Relaxed structures: KCuSe

One point defect at a time was put into KCuSe: Se vacancy; Cu-on-Se antisite; K interstitial. The perfect cell has 24 atoms. Its lattice was held, and the atoms relaxed.

A neutral Se vacancy in KCuSe (P63/mmc), 24-atom cell, relaxed in r2SCAN:
{"group": "P-6m2", "cell": {"a": 8.313, "c": 9.654}, "sites": [["Cu", "1a", 0, 0, 0], ["Cu", "1f", "2/3", "1/3", 0.5], ["Cu", "3j", 0.5002, 0.0005, 0], ["Cu", "3k", 0.1699, 0.3399, 0.5], ["K", "2h", "1/3", "2/3", 0.2488], ["K", "6n", 0.3315, 0.1657, 0.2507], ["Se", "1e", "2/3", "1/3", 0], ["Se", "3j", 0.1667, 0.3335, 0], ["Se", "3k", 0.5013, 0.0026, 0.5]]}

A neutral Se vacancy in KCuSe (P63/mmc), 24-atom cell, relaxed in PBEsol:
{"group": "P-6m2", "cell": {"a": 8.231, "c": 9.629}, "sites": [["Cu", "1a", 0, 0, 0], ["Cu", "1f", "2/3", "1/3", 0.5], ["Cu", "3j", 0.5003, 0.0005, 0], ["Cu", "3k", 0.1708, 0.3416, 0.5], ["K", "2h", "1/3", "2/3", 0.2483], ["K", "6n", 0.3311, 0.1655, 0.2508], ["Se", "1e", "2/3", "1/3", 0], ["Se", "3j", 0.1668, 0.3335, 0], ["Se", "3k", 0.5015, 0.003, 0.5]]}

A neutral Cu-on-Se antisite in KCuSe (P63/mmc), 24-atom cell, spin-polarized, relaxed in r2SCAN:
{"group": "P-6m2", "cell": {"a": 8.313, "c": 9.654}, "sites": [["Cu", "1a", 0, 0, 0], ["Cu", "1b", 0, 0, 0.5], ["Cu", "1f", "2/3", "1/3", 0.5], ["Cu", "3j", 0.5001, 0.0002, 0], ["Cu", "3k", 0.1686, 0.3371, 0.5], ["K", "2h", "1/3", "2/3", 0.2487], ["K", "6n", 0.333, 0.1665, 0.2504], ["Se", "1e", "2/3", "1/3", 0], ["Se", "3j", "1/6", 0.3333, 0], ["Se", "3k", 0.5008, 0.0016, 0.5]]}

A neutral Cu-on-Se antisite in KCuSe (P63/mmc), 24-atom cell, spin-polarized, relaxed in PBEsol:
{"group": "P-6m2", "cell": {"a": 8.231, "c": 9.629}, "sites": [["Cu", "1d", "1/3", "2/3", 0.5], ["Cu", "1e", "2/3", "1/3", 0], ["Cu", "1f", "2/3", "1/3", 0.5], ["Cu", "3j", 0.1668, 0.3336, 0], ["Cu", "3k", 0.3276, 0.1638, 0.5], ["K", "2g", 0, 0, 0.2481], ["K", "6n", 0.5002, 0.0005, 0.2507], ["Se", "1c", "1/3", "2/3", 0], ["Se", "3j", 0.3334, 0.1667, 0], ["Se", "3k", 0.1676, 0.3352, 0.5]]}

A neutral K interstitial in KCuSe (P63/mmc), 24-atom cell, spin-polarized, relaxed in r2SCAN:
{"group": "P3m1", "cell": {"a": 8.313, "c": 9.654}, "sites": [["Cu", "1b", "1/3", "2/3", 0.8039], ["Cu", "1c", "2/3", "1/3", 0.2338], ["Cu", "3d", 0.1681, 0.3363, 0.2501], ["Cu", "3d", 0.3298, 0.1649, 0.7496], ["K", "1a", 0, 0, 0.4976], ["K", "1a", 0, 0, 0.9986], ["K", "1b", "1/3", "2/3", 0.5235], ["K", "3d", 0.5049, 0.0097, 0.9994], ["K", "3d", 0.5303, 0.0606, 0.4947], ["Se", "1b", "1/3", "2/3", 0.2156], ["Se", "1c", "2/3", "1/3", 0.7576], ["Se", "3d", 0.1678, 0.3356, 0.7488], ["Se", "3d", 0.3321, 0.1661, 0.2472]]}

A neutral K interstitial in KCuSe (P63/mmc), 24-atom cell, spin-polarized, relaxed in PBEsol:
{"group": "P3m1", "cell": {"a": 8.231, "c": 9.629}, "sites": [["Cu", "1a", 0, 0, 0.8007], ["Cu", "1b", "1/3", "2/3", 0.2351], ["Cu", "3d", 0.3302, 0.1651, 0.2505], ["Cu", "3d", 0.5017, 0.0033, 0.7499], ["K", "1a", 0, 0, 0.5197], ["K", "1c", "2/3", "1/3", 0.4978], ["K", "1c", "2/3", "1/3", 0.9988], ["K", "3d", 0.1716, 0.3431, 0.9995], ["K", "3d", 0.1977, 0.3954, 0.4959], ["Se", "1a", 0, 0, 0.2133], ["Se", "1b", "1/3", "2/3", 0.7585], ["Se", "3d", 0.3307, 0.1654, 0.748], ["Se", "3d", 0.5006, 0.0013, 0.2483]]}
